Relaxed structures: TaNb4W5

In TaNb4W5, every Nb atom was replaced by Ti, V or Zr. Each began in the structure of TaNb4W5, and the atoms and the lattice relaxed within its symmetry.

TaNb4W5 (P4/mmm), relaxed in r2SCAN (our DFT code):
{"group": "P4/mmm", "cell": {"a": 3.227, "c": 16.133}, "sites": [["Nb", "2g", 0, 0, 0.1998], ["Nb", "2g", 0, 0, 0.4], ["Ta", "1a", 0, 0, 0], ["W", "1d", 0.5, 0.5, 0.5], ["W", "2h", 0.5, 0.5, 0.1001], ["W", "2h", 0.5, 0.5, 0.3]]}

TaNb4W5 (P4/mmm), relaxed in PBEsol (our DFT code):
{"group": "P4/mmm", "cell": {"a": 3.206, "c": 16.031}, "sites": [["Nb", "2g", 0, 0, 0.2], ["Nb", "2g", 0, 0, 0.4], ["Ta", "1a", 0, 0, 0], ["W", "1d", 0.5, 0.5, 0.5], ["W", "2h", 0.5, 0.5, 0.1003], ["W", "2h", 0.5, 0.5, 0.3001]]}

TaNb4W5 (P4/mmm), relaxed in optPBE-vdW (VASP):
{"group": "P4/mmm", "cell": {"a": 3.246, "c": 16.229}, "sites": [["Nb", "2g", 0, 0, 0.2], ["Nb", "2g", 0, 0, 0.4], ["Ta", "1a", 0, 0, 0], ["W", "1d", 0.5, 0.5, 0.5], ["W", "2h", 0.5, 0.5, 0.1004], ["W", "2h", 0.5, 0.5, 0.3001]]}

TaNb4W5 (P4/mmm), relaxed in HSE06 (our DFT code):
{"group": "P4/mmm", "cell": {"a": 3.218, "c": 16.091}, "sites": [["Nb", "2g", 0, 0, 0.2], ["Nb", "2g", 0, 0, 0.4], ["Ta", "1a", 0, 0, 0], ["W", "1d", 0.5, 0.5, 0.5], ["W", "2h", 0.5, 0.5, 0.1005], ["W", "2h", 0.5, 0.5, 0.3001]]}

TaTi4W5 (P4/mmm), relaxed in PBEsol (our DFT code):
{"group": "P4/mmm", "cell": {"a": 3.172, "c": 15.619}, "sites": [["Ta", "1a", 0, 0, 0], ["Ti", "2g", 0, 0, 0.2032], ["Ti", "2g", 0, 0, 0.4008], ["W", "1d", 0.5, 0.5, 0.5], ["W", "2h", 0.5, 0.5, 0.1027], ["W", "2h", 0.5, 0.5, 0.3035]]}

TaTi4W5 (P4/mmm), relaxed in optPBE-vdW (VASP):
{"group": "P4/mmm", "cell": {"a": 3.215, "c": 15.808}, "sites": [["Ta", "1a", 0, 0, 0], ["Ti", "2g", 0, 0, 0.2032], ["Ti", "2g", 0, 0, 0.4009], ["W", "1d", 0.5, 0.5, 0.5], ["W", "2h", 0.5, 0.5, 0.1028], ["W", "2h", 0.5, 0.5, 0.3036]]}

TaV4W5 (P4/mmm), relaxed in PBEsol (our DFT code):
{"group": "P4/mmm", "cell": {"a": 3.083, "c": 15.412}, "sites": [["Ta", "1a", 0, 0, 0], ["V", "2g", 0, 0, 0.2054], ["V", "2g", 0, 0, 0.402], ["W", "1d", 0.5, 0.5, 0.5], ["W", "2h", 0.5, 0.5, 0.1084], ["W", "2h", 0.5, 0.5, 0.3043]]}

TaV4W5 (P4/mmm), relaxed in optPBE-vdW (VASP):
{"group": "P4/mmm", "cell": {"a": 3.122, "c": 15.606}, "sites": [["Ta", "1a", 0, 0, 0], ["V", "2g", 0, 0, 0.2054], ["V", "2g", 0, 0, 0.402], ["W", "1d", 0.5, 0.5, 0.5], ["W", "2h", 0.5, 0.5, 0.1086], ["W", "2h", 0.5, 0.5, 0.3044]]}

TaZr4W5 (P4/mmm), relaxed in PBEsol (our DFT code):
{"group": "P4/mmm", "cell": {"a": 3.273, "c": 16.671}, "sites": [["Ta", "1a", 0, 0, 0], ["W", "1d", 0.5, 0.5, 0.5], ["W", "2h", 0.5, 0.5, 0.0929], ["W", "2h", 0.5, 0.5, 0.2972], ["Zr", "2g", 0, 0, 0.1967], ["Zr", "2g", 0, 0, 0.3984]]}

TaZr4W5 (P4/mmm), relaxed in optPBE-vdW (VASP):
{"group": "P4/mmm", "cell": {"a": 3.318, "c": 16.916}, "sites": [["Ta", "1a", 0, 0, 0], ["W", "1d", 0.5, 0.5, 0.5], ["W", "2h", 0.5, 0.5, 0.0924], ["W", "2h", 0.5, 0.5, 0.2971], ["Zr", "2g", 0, 0, 0.1965], ["Zr", "2g", 0, 0, 0.3983]]}

TaZr4W5 (P4/mmm), relaxed in HSE06 (our DFT code):
{"group": "P4/mmm", "cell": {"a": 3.288, "c": 16.867}, "sites": [["Ta", "1a", 0, 0, 0], ["W", "1d", 0.5, 0.5, 0.5], ["W", "2h", 0.5, 0.5, 0.0915], ["W", "2h", 0.5, 0.5, 0.2974], ["Zr", "2g", 0, 0, 0.1963], ["Zr", "2g", 0, 0, 0.3983]]}

TaZr4W5 (P4/mmm), held on the lattice of TaNb4W5, relaxed in r2SCAN (our DFT code):
{"group": "P4/mmm", "cell": {"a": 3.227, "c": 16.133}, "sites": [["Ta", "1a", 0, 0, 0], ["W", "1d", 0.5, 0.5, 0.5], ["W", "2h", 0.5, 0.5, 0.0945], ["W", "2h", 0.5, 0.5, 0.2975], ["Zr", "2g", 0, 0, 0.1973], ["Zr", "2g", 0, 0, 0.3986]]}

TaZr4W5 (P4/mmm), held on the lattice of TaNb4W5, relaxed in PBEsol (our DFT code):
{"group": "P4/mmm", "cell": {"a": 3.206, "c": 16.032}, "sites": [["Ta", "1a", 0, 0, 0], ["W", "1d", 0.5, 0.5, 0.5], ["W", "2h", 0.5, 0.5, 0.0951], ["W", "2h", 0.5, 0.5, 0.2978], ["Zr", "2g", 0, 0, 0.1976], ["Zr", "2g", 0, 0, 0.3988]]}

TaZr4W5 (P4/mmm), held on the lattice of TaNb4W5, relaxed in optPBE-vdW (VASP):
{"group": "P4/mmm", "cell": {"a": 3.246, "c": 16.229}, "sites": [["Ta", "1a", 0, 0, 0], ["W", "1d", 0.5, 0.5, 0.5], ["W", "2h", 0.5, 0.5, 0.0948], ["W", "2h", 0.5, 0.5, 0.2977], ["Zr", "2g", 0, 0, 0.1974], ["Zr", "2g", 0, 0, 0.3987]]}
